Relaxed structures: ZrSi2

Films of ZrSi2 with (001) faces were cut to different thicknesses. Each has the bulk's composition, and bare surfaces. The in-plane lattice was held at the bulk's, and all atoms relaxed.

The (001) surface of ZrSi2 (Cmcm), 3.7 Å film, relaxed in PBEsol (GPAW):
6
Lattice="7.5057 0.0001 0 -0.8992 3.5621 0 0 0 14.8282" pbc="T T F"
Si 6.489 1.632 6.383
Zr 1.385 0.344 6.595
Si 2.932 2.628 6.693
Si 3.678 0.922 8.135
Zr 5.224 3.207 8.233
Si 0.12 1.919 8.445

The (001) surface of ZrSi2 (Cmcm), 5.5 Å film, relaxed in PBEsol (GPAW):
9
Lattice="7.5057 0.0001 0 -0.8992 3.5621 0 0 0 16.6565" pbc="T T F"
Si 6.468 1.625 6.424
Zr 1.402 0.346 6.51
Si 2.988 2.641 6.625
Si 3.477 0.87 8.328
Si 0.336 1.972 8.328
Zr 5.153 3.188 8.328
Si 2.988 2.641 10.031
Zr 1.402 0.346 10.147
Si 6.468 1.625 10.233

The (001) surface of ZrSi2 (Cmcm), 7.3 Å film, relaxed in PBEsol (GPAW):
12
Lattice="7.5057 0.0001 0 -0.8992 3.5621 0 0 0 18.4847" pbc="T T F"
Si 6.528 1.639 6.393
Zr 1.438 0.354 6.552
Si 3.017 2.647 6.617
Si 3.515 0.878 8.267
Zr 5.179 3.193 8.259
Si 0.338 1.971 8.353
Si 6.273 1.574 10.132
Zr 1.432 0.352 10.226
Si 3.096 2.667 10.218
Si 3.594 0.898 11.867
Zr 5.173 3.191 11.933
Si 0.083 1.906 12.092

The (001) surface of ZrSi2 (Cmcm), 9.1 Å film, relaxed in PBEsol (GPAW):
15
Lattice="7.5057 0.0001 0 -0.8992 3.5621 0 0 0 20.3129" pbc="T T F"
Si 6.487 1.627 6.377
Zr 1.426 0.349 6.545
Si 3.01 2.643 6.597
Si 3.502 0.873 8.279
Si 0.289 1.957 8.326
Zr 5.151 3.184 8.281
Zr 1.453 0.356 10.156
Si 6.266 1.571 10.156
Si 3.073 2.66 10.156
Si 3.502 0.873 12.034
Si 0.289 1.957 11.987
Zr 5.151 3.184 12.032
Si 3.01 2.643 13.716
Zr 1.426 0.349 13.767
Si 6.487 1.627 13.936
